Relaxed structures: C14H4Se12

In C14H4Se12, every Se atom was replaced by O or Te. Each began in the structure of C14H4Se12, and the atoms and the lattice relaxed within its symmetry.

C14H4Te12 (P-1), held on the lattice of C14H4Se12, relaxed in r2SCAN+D3(BJ):
{"group": "P-1", "cell": {"a": 6.441, "b": 6.585, "c": 12.865, "alpha": 97.79, "beta": 103.74, "gamma": 98.2}, "sites": [["C", "2i", 0.0043, 0.9118, 0.0199], ["C", "2i", 0.2463, 0.5478, 0.502], ["C", "2i", 0.2696, 0.3757, 0.5425], ["C", "2i", 0.2788, 0.3351, 0.2813], ["C", "2i", 0.281, 0.8926, 0.8762], ["C", "2i", 0.2988, 0.161, 0.3215], ["C", "2i", 0.4294, 0.8524, 0.8239], ["H", "2i", 0.3019, 0.7012, 0.5524], ["H", "2i", 0.3485, 0.3826, 0.6277], ["Te", "2i", 0.1018, 0.5466, 0.3387], ["Te", "2i", 0.1606, 0.166, 0.8671], ["Te", "2i", 0.18, 0.6898, 0.9725], ["Te", "2i", 0.1878, 0.0762, 0.4502], ["Te", "2i", 0.4394, 0.4155, 0.166], ["Te", "2i", 0.465, 0.9385, 0.2673]]}

C14H4Te12 (P-1), held on the lattice of C14H4Se12, relaxed in rVV10:
{"group": "P-1", "cell": {"a": 6.5, "b": 6.539, "c": 12.952, "alpha": 97.48, "beta": 104.35, "gamma": 98.69}, "sites": [["C", "2i", 0.0064, 0.9122, 0.0208], ["C", "2i", 0.2453, 0.5498, 0.502], ["C", "2i", 0.2749, 0.3783, 0.5441], ["C", "2i", 0.276, 0.3328, 0.2806], ["C", "2i", 0.2823, 0.8949, 0.8758], ["C", "2i", 0.301, 0.1594, 0.3225], ["C", "2i", 0.4307, 0.8567, 0.8245], ["H", "2i", 0.3008, 0.7073, 0.5504], ["H", "2i", 0.3586, 0.3882, 0.6293], ["Te", "2i", 0.0889, 0.5383, 0.3368], ["Te", "2i", 0.1569, 0.1699, 0.8647], ["Te", "2i", 0.185, 0.6882, 0.9744], ["Te", "2i", 0.1933, 0.0711, 0.4526], ["Te", "2i", 0.4351, 0.4144, 0.1634], ["Te", "2i", 0.4661, 0.9318, 0.2691]]}
